Relaxed structures: Mg3NAs

Hydrostatic pressure was applied to Mg3NAs. The atoms and the lattice relaxed at each pressure.

Mg3NAs (Pm-3m), relaxed in HSE06 (VASP):
{"group": "Pm-3m", "cell": {"a": 4.198}, "sites": [["As", "1a", 0, 0, 0], ["Mg", "3c", 0, 0.5, 0.5], ["N", "1b", 0.5, 0.5, 0.5]]}

Mg3NAs (Pm-3m), relaxed in PBEsol (VASP):
{"group": "Pm-3m", "cell": {"a": 4.205}, "sites": [["As", "1a", 0, 0, 0], ["Mg", "3c", 0, 0.5, 0.5], ["N", "1b", 0.5, 0.5, 0.5]]}

Mg3NAs (Pm-3m), relaxed in LDA (Quantum ESPRESSO):
{"group": "Pm-3m", "cell": {"a": 4.16}, "sites": [["As", "1a", 0, 0, 0], ["Mg", "3c", 0, 0.5, 0.5], ["N", "1b", 0.5, 0.5, 0.5]]}

Mg3NAs (Pm-3m), relaxed in LAK (VASP):
{"group": "Pm-3m", "cell": {"a": 4.199}, "sites": [["As", "1a", 0, 0, 0], ["Mg", "3c", 0, 0.5, 0.5], ["N", "1b", 0.5, 0.5, 0.5]]}

Mg3NAs (Pm-3m), relaxed in MS-B86bl (VASP):
{"group": "Pm-3m", "cell": {"a": 4.24}, "sites": [["As", "1a", 0, 0, 0], ["Mg", "3c", 0, 0.5, 0.5], ["N", "1b", 0.5, 0.5, 0.5]]}

Mg3NAs (Pm-3m), relaxed in PBEsol0 (VASP):
{"group": "Pm-3m", "cell": {"a": 4.175}, "sites": [["As", "1a", 0, 0, 0], ["Mg", "3c", 0, 0.5, 0.5], ["N", "1b", 0.5, 0.5, 0.5]]}

Mg3NAs (Pm-3m), relaxed in vdW-DF (SIESTA):
{"group": "Pm-3m", "cell": {"a": 4.302}, "sites": [["As", "1a", 0, 0, 0], ["Mg", "3c", 0, 0.5, 0.5], ["N", "1b", 0.5, 0.5, 0.5]]}

Mg3NAs (Pm-3m), at 2.5 GPa, relaxed in HSE06 (VASP):
{"group": "Pm-3m", "cell": {"a": 4.163}, "sites": [["As", "1a", 0, 0, 0], ["Mg", "3c", 0, 0.5, 0.5], ["N", "1b", 0.5, 0.5, 0.5]]}

Mg3NAs (Pm-3m), at 2.5 GPa, relaxed in PBEsol (VASP):
{"group": "Pm-3m", "cell": {"a": 4.169}, "sites": [["As", "1a", 0, 0, 0], ["Mg", "3c", 0, 0.5, 0.5], ["N", "1b", 0.5, 0.5, 0.5]]}

Mg3NAs (Pm-3m), at 2.5 GPa, relaxed in r2SCAN (VASP):
{"group": "Pm-3m", "cell": {"a": 4.163}, "sites": [["As", "1a", 0, 0, 0], ["Mg", "3c", 0, 0.5, 0.5], ["N", "1b", 0.5, 0.5, 0.5]]}

Mg3NAs (Pm-3m), at 2.5 GPa, relaxed in LAK (VASP):
{"group": "Pm-3m", "cell": {"a": 4.165}, "sites": [["As", "1a", 0, 0, 0], ["Mg", "3c", 0, 0.5, 0.5], ["N", "1b", 0.5, 0.5, 0.5]]}

Mg3NAs (Pm-3m), at 2.5 GPa, relaxed in MS-B86bl (VASP):
{"group": "Pm-3m", "cell": {"a": 4.203}, "sites": [["As", "1a", 0, 0, 0], ["Mg", "3c", 0, 0.5, 0.5], ["N", "1b", 0.5, 0.5, 0.5]]}

Mg3NAs (Pm-3m), at 2.5 GPa, relaxed in PBEsol0 (VASP):
{"group": "Pm-3m", "cell": {"a": 4.142}, "sites": [["As", "1a", 0, 0, 0], ["Mg", "3c", 0, 0.5, 0.5], ["N", "1b", 0.5, 0.5, 0.5]]}

Mg3NAs (Pm-3m), at 2.5 GPa, relaxed in vdW-DF (SIESTA):
{"group": "Pm-3m", "cell": {"a": 4.26}, "sites": [["As", "1a", 0, 0, 0], ["Mg", "3c", 0, 0.5, 0.5], ["N", "1b", 0.5, 0.5, 0.5]]}

Mg3NAs (Pm-3m), at 5 GPa, relaxed in HSE06 (VASP):
{"group": "Pm-3m", "cell": {"a": 4.131}, "sites": [["As", "1a", 0, 0, 0], ["Mg", "3c", 0, 0.5, 0.5], ["N", "1b", 0.5, 0.5, 0.5]]}

Mg3NAs (Pm-3m), at 5 GPa, relaxed in PBEsol (VASP):
{"group": "Pm-3m", "cell": {"a": 4.136}, "sites": [["As", "1a", 0, 0, 0], ["Mg", "3c", 0, 0.5, 0.5], ["N", "1b", 0.5, 0.5, 0.5]]}

Mg3NAs (Pm-3m), at 5 GPa, relaxed in r2SCAN (VASP):
{"group": "Pm-3m", "cell": {"a": 4.133}, "sites": [["As", "1a", 0, 0, 0], ["Mg", "3c", 0, 0.5, 0.5], ["N", "1b", 0.5, 0.5, 0.5]]}

Mg3NAs (Pm-3m), at 5 GPa, relaxed in LAK (VASP):
{"group": "Pm-3m", "cell": {"a": 4.134}, "sites": [["As", "1a", 0, 0, 0], ["Mg", "3c", 0, 0.5, 0.5], ["N", "1b", 0.5, 0.5, 0.5]]}

Mg3NAs (Pm-3m), at 5 GPa, relaxed in MS-B86bl (VASP):
{"group": "Pm-3m", "cell": {"a": 4.169}, "sites": [["As", "1a", 0, 0, 0], ["Mg", "3c", 0, 0.5, 0.5], ["N", "1b", 0.5, 0.5, 0.5]]}

Mg3NAs (Pm-3m), at 5 GPa, relaxed in PBEsol0 (VASP):
{"group": "Pm-3m", "cell": {"a": 4.112}, "sites": [["As", "1a", 0, 0, 0], ["Mg", "3c", 0, 0.5, 0.5], ["N", "1b", 0.5, 0.5, 0.5]]}

Mg3NAs (Pm-3m), at 5 GPa, relaxed in vdW-DF (SIESTA):
{"group": "Pm-3m", "cell": {"a": 4.221}, "sites": [["As", "1a", 0, 0, 0], ["Mg", "3c", 0, 0.5, 0.5], ["N", "1b", 0.5, 0.5, 0.5]]}

Mg3NAs (Pm-3m), at 10 GPa, relaxed in HSE06 (VASP):
{"group": "Pm-3m", "cell": {"a": 4.077}, "sites": [["As", "1a", 0, 0, 0], ["Mg", "3c", 0, 0.5, 0.5], ["N", "1b", 0.5, 0.5, 0.5]]}

Mg3NAs (Pm-3m), at 10 GPa, relaxed in PBEsol (VASP):
{"group": "Pm-3m", "cell": {"a": 4.08}, "sites": [["As", "1a", 0, 0, 0], ["Mg", "3c", 0, 0.5, 0.5], ["N", "1b", 0.5, 0.5, 0.5]]}

Mg3NAs (Pm-3m), at 10 GPa, relaxed in r2SCAN (VASP):
{"group": "Pm-3m", "cell": {"a": 4.078}, "sites": [["As", "1a", 0, 0, 0], ["Mg", "3c", 0, 0.5, 0.5], ["N", "1b", 0.5, 0.5, 0.5]]}

Mg3NAs (Pm-3m), at 10 GPa, relaxed in LDA (Quantum ESPRESSO):
{"group": "Pm-3m", "cell": {"a": 4.042}, "sites": [["As", "1a", 0, 0, 0], ["Mg", "3c", 0, 0.5, 0.5], ["N", "1b", 0.5, 0.5, 0.5]]}

Mg3NAs (Pm-3m), at 10 GPa, relaxed in LAK (VASP):
{"group": "Pm-3m", "cell": {"a": 4.08}, "sites": [["As", "1a", 0, 0, 0], ["Mg", "3c", 0, 0.5, 0.5], ["N", "1b", 0.5, 0.5, 0.5]]}

Mg3NAs (Pm-3m), at 10 GPa, relaxed in MS-B86bl (VASP):
{"group": "Pm-3m", "cell": {"a": 4.111}, "sites": [["As", "1a", 0, 0, 0], ["Mg", "3c", 0, 0.5, 0.5], ["N", "1b", 0.5, 0.5, 0.5]]}

Mg3NAs (Pm-3m), at 10 GPa, relaxed in PBEsol0 (VASP):
{"group": "Pm-3m", "cell": {"a": 4.059}, "sites": [["As", "1a", 0, 0, 0], ["Mg", "3c", 0, 0.5, 0.5], ["N", "1b", 0.5, 0.5, 0.5]]}

Mg3NAs (Pm-3m), at 10 GPa, relaxed in vdW-DF (SIESTA):
{"group": "Pm-3m", "cell": {"a": 4.157}, "sites": [["As", "1a", 0, 0, 0], ["Mg", "3c", 0, 0.5, 0.5], ["N", "1b", 0.5, 0.5, 0.5]]}
